Orthorhombic SmLaRh2Pt2 from first principles

The starting structure is that of SmRh2 (Fd-3m), with half of the Sm replaced by La and half of the Rh replaced by Pt in one ordered arrangement.

Method
The geometry is from PBEsol (VASP, 500 eV cutoff) under symmetry constraints. Single-point runs followed with r2SCAN (our DFT code). Values from the machine-learned potential MACE-MPA-0 follow a separate relaxation.

Computing times, on virtual CPUs of a shared Intel Xeon (Granite Rapids) server
Method | k-points | One run
PBEsol (VASP) | 10×10×10 | not given
r2SCAN (our DFT code) | 10×10×10 | 3.5 min on 8 CPUs
MACE-MPA-0 | n/a | under 1 s on 1 CPU
One run is the wall time to compute the 6-atom cell from scratch, at fixed geometry with those k-points, plus any analysis of its bands, orbitals and charges, which differs between methods.

The density of states is a broadened average over interpolated bands, and can be 20% or more from the value at the Fermi level itself. PBEsol: Without U the 4f levels lie too near the Fermi level. r2SCAN: Without U the 4f levels lie too near the Fermi level. The spins were started parallel, and another order may lie lower.

Structure
Orthorhombic, Imm2 (No. 44), with a = 5.367 Å, b = 5.406 Å, c = 7.617 Å
Rh 4d (0, 0.250, 0.625)
La 2a (0, 0, 0.998)
Sm 2b (0, 1/2, 0.252)
Pt 4c (0.250, 0, 0.375)

Stability
At 0 K, MACE-MPA-0 finds no imaginary vibration in a supercell of 48 atoms.

Properties
Property | Method and value
Formation energy (eV/atom) | PBEsol gives −0.856, MACE-MPA-0 gives −0.918
Spin moment per atom (μB) | PBEsol gives 0.95, r2SCAN gives 0.94
Volume per atom (Å³) | PBEsol gives 18.42, MACE-MPA-0 gives 19.39
Bulk modulus (GPa) | MACE-MPA-0 gives 143
Density of states at E_F (states/eV per atom) | PBEsol gives 2.08, r2SCAN gives 0.93

It has no band gap in PBEsol, and the states at the Fermi level are mainly Sm f. PBEsol+U in our DFT code has no result, as it didn't converge within the allowed steps. All-electron PBE in the program FLEUR has no result, as it didn't converge within the allowed steps.